Relaxed structures: Cd2SnO4

The outermost plane of Cd on both faces of a (010) film of Cd2SnO4 was replaced by Mg, Zn or Ge. The film has 14 atoms in its cell. They relaxed, at the in-plane lattice that an earlier step gave it.

A (010) film of Cd2SnO4, about 10 Å thick, relaxed in PBEsol (VASP):
14
Lattice="3.1937 0 0 0 5.5636 0 0 0 21.8197" pbc="T T F"
O 0 3.836 6.568
Cd 1.597 5.213 6.871
O 1.597 1.552 7.767
Sn 0 2.779 8.317
O 1.597 3.996 9.014
O 0 1.853 10.179
Cd 1.597 0.244 10.32
Cd 1.597 3.026 11.5
O 0 4.634 11.641
O 1.597 1.215 12.806
Sn 0 5.56 13.503
O 1.597 4.334 14.053
Cd 1.597 2.431 14.949
O 0 1.054 15.252

A (010) film of Cd2SnO4, about 10 Å thick, with Mg for the outermost Cd, relaxed in PBEsol (VASP):
14
Lattice="3.1937 0 0 0 5.5636 0 0 0 21.5952" pbc="T T F"
O 0 4.154 6.689
Mg 1.597 5.134 7.093
O 1.597 1.506 7.548
Sn 0 2.736 8.146
O 1.597 3.968 8.922
O 0 1.785 10.004
Cd 1.597 0.19 10.297
Cd 1.597 2.972 11.298
O 0 4.566 11.591
O 1.597 1.186 12.673
Sn 0 5.518 13.449
O 1.597 4.288 14.047
Mg 1.597 2.352 14.502
O 0 1.373 14.906

A (010) film of Cd2SnO4, about 10 Å thick, with Zn for the outermost Cd, relaxed in PBEsol (VASP):
14
Lattice="3.1937 0 0 0 5.5636 0 0 0 21.5952" pbc="T T F"
O 0 4.249 6.743
Zn 1.597 5.246 7.065
O 1.597 1.583 7.432
Sn 0 2.738 8.153
O 1.597 3.869 8.995
O 0 1.677 9.954
Cd 1.597 0.109 10.308
Cd 1.597 2.891 11.287
O 0 4.459 11.641
O 1.597 1.087 12.601
Sn 0 5.52 13.443
O 1.597 4.365 14.163
Zn 1.597 2.464 14.53
O 0 1.468 14.852

A (010) film of Cd2SnO4, about 10 Å thick, with Ge for the outermost Cd, relaxed in PBEsol (VASP):
14
Lattice="3.1937 0 0 0 5.5636 0 0 0 21.5952" pbc="T T F"
O 0 3.642 6.431
Ge 1.597 4.837 6.502
O 1.597 1.48 8.015
Sn 0 2.748 8.298
O 1.597 4.205 8.462
Cd 1.597 0.369 10.008
O 0 2.192 10.28
O 0 4.974 11.316
Cd 1.597 3.151 11.587
O 1.597 1.423 13.133
Sn 0 5.53 13.297
O 1.597 4.261 13.58
Ge 1.597 2.055 15.093
O 0 0.86 15.164
